Na3LiB4O8 (P1)

Na3LiB4O8 was modelled from LiBO2 (P21/c) by replacing 75% of the Li by Na in an ordered pattern.

How was it computed?
We optimised the atoms and lattice with plane-wave PBEsol in VASP. We then ran the hybrid HSE06 (VASP) on the result. For comparison we relaxed it with the machine-learned potential SevenNet-l3i5.

Computing times, on virtual CPUs of a shared server
Method | k-points | One run
PBEsol (VASP) | 5×5×4 | 6.1 min on 1 CPU
HSE06 (VASP) | 3×3×2 | 3.3 min on 6 CPUs
SevenNet-l3i5 | n/a | 1 s on 1 CPU
One run is the wall time to compute the 16-atom cell from scratch, at fixed geometry with those k-points, plus any analysis of its bands, orbitals and charges, which differs between methods.

The cell's proportions changed by 25% as it relaxed.

What does the calculation predict?
Property | Method and value
Band gap (eV) | PBEsol gives 4.40, HSE06 gives 6.14
Formation energy (eV/atom) | PBEsol gives −2.306, SevenNet-l3i5 gives −2.268
Volume per atom (Å³) | PBEsol gives 12.24, SevenNet-l3i5 gives 12.69
Bulk modulus (GPa) | SevenNet-l3i5 gives 42
Harmonic-mean electron mass (m_e) | PBEsol gives 0.606

In PBEsol the gap is direct; the valence edge is mainly O p; the conduction edge is mainly O s and Na s.

What is known of its stability?
At 0 K, SevenNet-l3i5 finds no imaginary vibration in a supercell of 64 atoms.

Where are the atoms?
Triclinic, P1 (No. 1), with a = 4.457 Å, b = 6.013 Å, c = 7.698 Å, α = 71.7°, β = 89.8°, γ = 89.2°
Na (0.246, 0.464, 0.633), (0.753, 0.548, 0.872), (0.757, 0.542, 0.355)
Li (0.284, 0.443, 0.136)
B (0.682, 0.122, 0.729), (0.185, 0.878, 0.802), (0.316, 0.882, 0.260), (0.810, 0.120, 0.211)
O (0.371, 0.072, 0.746), (0.874, 0.928, 0.782), (0.628, 0.924, 0.255), (0.127, 0.082, 0.217), (0.759, 0.347, 0.664), (0.265, 0.651, 0.866), (0.235, 0.657, 0.309), (0.709, 0.340, 0.163)